Relaxed structures: Cu4InSb

Superlattices of Cu4InSb and Ni4InSb were built with (001) interfaces. Each has n planes of Cu and then n of Ni, and n was varied. Indices refer to the conventional cell of the ordered crystal (F-43m). Each stands free: its atoms and lattice relaxed, so the two kinds of layer share one in-plane lattice. The two pure crystals are given unstrained, in the same structure.

Cu4InSb (F-43m), relaxed in PBEsol (Quantum ESPRESSO):
{"group": "F-43m", "cell": {"a": 7.113}, "sites": [["Cu", "16e", 0.1252, 0.1252, 0.6252], ["In", "4a", 0, 0, 0], ["Sb", "4c", 0.25, 0.25, 0.25]]}

Cu4InSb (F-43m), relaxed in vdW-DF-cx (SIESTA):
{"group": "F-43m", "cell": {"a": 7.184}, "sites": [["Cu", "16e", 0.1252, 0.1252, 0.6252], ["In", "4a", 0, 0, 0], ["Sb", "4c", 0.25, 0.25, 0.25]]}

Cu2Ni2InSb (Imm2), 1 + 1 superlattice, unstable to distortion according to a learned potential, relaxed in PBEsol (Quantum ESPRESSO):
{"group": "Imm2", "cell": {"a": 4.815, "b": 5.026, "c": 7.055}, "sites": [["Cu", "4c", 0.2492, 0.5, 0.874], ["In", "2a", 0, 0, 0.0028], ["Ni", "4d", 0, 0.2502, 0.6243], ["Sb", "2b", 0, 0.5, 0.2504]]}

Cu2Ni2InSb (Imm2), 1 + 1 superlattice, unstable to distortion according to a learned potential, relaxed in vdW-DF-cx (SIESTA):
{"group": "Imm2", "cell": {"a": 4.862, "b": 5.081, "c": 7.099}, "sites": [["Cu", "4c", 0.2491, 0, 0.874], ["In", "2b", 0, 0.5, 0.0025], ["Ni", "4d", 0, 0.2497, 0.6245], ["Sb", "2a", 0, 0, 0.2504]]}

Cu2Ni2InSb (P-4m2), 2 + 2 superlattice, unstable to distortion according to a learned potential, relaxed in PBEsol (Quantum ESPRESSO):
{"group": "P-4m2", "cell": {"a": 4.906, "c": 7.123}, "sites": [["Cu", "4k", 0.2491, 0.5, 0.1243], ["In", "1a", 0, 0, 0], ["In", "1c", 0.5, 0.5, 0.5], ["Ni", "4j", 0, 0.2481, 0.3721], ["Sb", "2g", 0, 0.5, 0.7228]]}

Cu2Ni2InSb (P-4m2), 2 + 2 superlattice, unstable to distortion according to a learned potential, relaxed in vdW-DF-cx (SIESTA):
{"group": "P-4m2", "cell": {"a": 4.964, "c": 7.144}, "sites": [["Cu", "4k", 0.2486, 0.5, 0.1236], ["In", "1a", 0, 0, 0], ["In", "1c", 0.5, 0.5, 0.5], ["Ni", "4j", 0, 0.2489, 0.3713], ["Sb", "2g", 0, 0.5, 0.7242]]}

Ni4InSb (F-43m), unstable to distortion according to a learned potential, relaxed in PBEsol (Quantum ESPRESSO):
{"group": "F-43m", "cell": {"a": 6.891}, "sites": [["In", "4a", 0, 0, 0], ["Ni", "16e", 0.1252, 0.1252, 0.6251], ["Sb", "4c", 0.25, 0.25, 0.25]]}

Ni4InSb (F-43m), unstable to distortion according to a learned potential, relaxed in vdW-DF-cx (SIESTA):
{"group": "F-43m", "cell": {"a": 6.953}, "sites": [["In", "4a", 0, 0, 0], ["Ni", "16e", 0.1252, 0.1252, 0.6252], ["Sb", "4c", 0.25, 0.25, 0.25]]}
